Relaxed structures: BaTiO3

One point defect at a time was put into strained BaTiO3: Ti vacancy; Ba vacancy. The perfect cell has 35 atoms. Its lattice was held, and the atoms relaxed.

A neutral Ti vacancy in BaTiO3 (R3m), under -1.6% of biaxial strain in the (0001) plane, 35-atom cell, spin-polarized, relaxed in PBE (VASP):
{"group": "R3", "cell": {"a": 14.941, "c": 7.132}, "sites": [["Ba", "3a", 0, 0, 0.0065], ["Ba", "9b", 0.046, 0.2295, 0.6629], ["Ba", "9b", 0.1497, 0.7127, 0.0165], ["O", "9b", 0, 0.5, 0.0064], ["O", "9b", 0.0227, 0.6212, 0.3515], ["O", "9b", 0.0337, 0.1365, 0.3195], ["O", "9b", 0.0681, 0.356, 0.9948], ["O", "9b", 0.0745, 0.8567, 0.9988], ["O", "9b", 0.1366, 0.1027, 0.6933], ["O", "9b", 0.19, 0.4488, 0.6808], ["Ti", "9b", 0.0396, 0.2369, 0.1631], ["Ti", "9b", 0.136, 0.7061, 0.5162]]}

A neutral Ba vacancy in BaTiO3 (R3m), under -1.6% of biaxial strain in the (0001) plane, 35-atom cell, spin-polarized, relaxed in PBE (VASP):
{"group": "R3", "cell": {"a": 14.941, "c": 7.132}, "sites": [["Ba", "9b", 0.0464, 0.2371, 0.6682], ["Ba", "9b", 0.1421, 0.7131, 0.9982], ["O", "9b", 0.0235, 0.1194, 0.3494], ["O", "9b", 0.0274, 0.6213, 0.3537], ["O", "9b", 0.0716, 0.3534, 0.0177], ["O", "9b", 0.0725, 0.8566, 0.0132], ["O", "9b", 0.1213, 0.0969, 0.6715], ["O", "9b", 0.1663, 0.8313, 0.3511], ["O", "9b", 0.1883, 0.4504, 0.6797], ["Ti", "3a", 0, 0, 0.4804], ["Ti", "9b", 0.0463, 0.2313, 0.1507], ["Ti", "9b", 0.1482, 0.7129, 0.4879]]}
